Tetragonal Mn6RuPtN2 from first principles

The starting structure is that of Mn3IrN (Pm-3m), with Ir replaced by equal parts of Ru and Pt in one ordered arrangement.

How was it computed?
We optimised the atoms and lattice with plane-wave PBEsol in VASP, keeping the symmetry. We then ran r2SCAN (VASP) on the result. For comparison we relaxed it with the machine-learned potential MACE-MPA-0.

Computing times, on virtual CPUs of a shared server
Method | k-points | One run
PBEsol (VASP) | 9×9×5 | 2.2 min on 12 CPUs
r2SCAN (VASP) | 9×9×5 | 5 min on 12 CPUs
MACE-MPA-0 | n/a | under 1 s on 1 CPU
One run is the wall time to compute the 10-atom cell from scratch, at fixed geometry with those k-points, plus any analysis of its bands, orbitals and charges, which differs between methods.

The density of states is a broadened average over interpolated bands, and can be 20% or more from the value at the Fermi level itself. The formation energy's elemental references include antiferromagnetic fcc Mn. The spins were started parallel, and another order may lie lower.

Where are the atoms?
{"space_group": "P4/mmm (No. 123)", "abc_angstrom": [3.783, 3.783, 7.662], "angles": [90, 90, 90], "sites": [["N", "2h", 0.5, 0.5, 0.2492], ["Mn", "1c", 0.5, 0.5, 0], ["Mn", "4i", 0, 0.5, 0.2291], ["Mn", "1d", 0.5, 0.5, 0.5], ["Ru", "1a", 0, 0, 0], ["Pt", "1b", 0, 0, 0.5]]}

What does the calculation predict?
Formation energy (eV/atom): MACE-MPA-0 gives −0.303
Spin moment per atom (μB): r2SCAN gives 1.89
Volume per atom (Å³): MACE-MPA-0 gives 11.20
Bulk modulus (GPa): MACE-MPA-0 gives 146
Density of states at E_F (states/eV per atom): r2SCAN gives 0.68

What is known of its stability?
At 0 K, MACE-MPA-0 finds no imaginary vibration in a supercell of 40 atoms.